Eu2CuAu3Pb4 (C222)

Eu2CuAu3Pb4 was built from EuCu2Ge2 (I4/mmm) by replacing 75% of the Cu by Au in an ordered pattern, then replacing Ge by Pb.

We optimised the atoms and lattice with plane-wave PBEsol in VASP, keeping the symmetry. We then ran r2SCAN (VASP) on the result. For comparison we relaxed it with the machine-learned potential PET-OMat-S.

Computing times, on virtual CPUs of a shared Intel Xeon server
Method | k-points | One run
PBEsol (VASP) | 6×5×6 | 18 min on 16 CPUs
r2SCAN (VASP) | 6×5×6 | 27 min on 16 CPUs
PET-OMat-S | n/a | under 1 s on 1 CPU
One run is the wall time to compute the 10-atom cell from scratch, at fixed geometry with those k-points, plus any analysis of its bands, orbitals and charges, which differs between methods.

A machine-learned potential finds that this structure, once disturbed, distorts and gains at least 104 meV per atom. PBEsol: Without U the 4f levels lie too near the Fermi level. r2SCAN: Without U the 4f levels lie too near the Fermi level. The density of states is a broadened average over interpolated bands, and can be 20% or more from the value at the Fermi level itself. The spins were started parallel, and another order may lie lower.

data_Eu2CuAu3Pb4
_symmetry_space_group_name_H-M 'C222'
_symmetry_Int_Tables_number 21
_cell_length_a 6.687
_cell_length_b 11.422
_cell_length_c 6.692
_cell_angle_alpha 90
_cell_angle_beta 90
_cell_angle_gamma 90
loop_
_atom_site_label
_atom_site_fract_x
_atom_site_fract_y
_atom_site_fract_z
Au1 0 0 0.5
Cu1 0 0.5 0
Au2 0 0.5 0.5
Au3 0 0 0
Pb1 0.261 0.1223 0.2388
Eu1 0.25 0.25 0.7381

Property | PBEsol | PET-OMat-S | r2SCAN
Formation energy (eV/atom) | −0.233 | −0.233 | n/a
Spin moment per atom (μB) | 1.39 | n/a | 1.40
Volume per atom (Å³) | 25.56 | 27.60 | n/a
Density of states at E_F (states/eV per atom) | 1.23 | n/a | 0.65

It has no band gap in PBEsol, and the states at the Fermi level are mainly Eu f.

At 0 K, PET-OMat-S finds it unstable, with imaginary vibration at the zone centre (down to 46i cm⁻¹).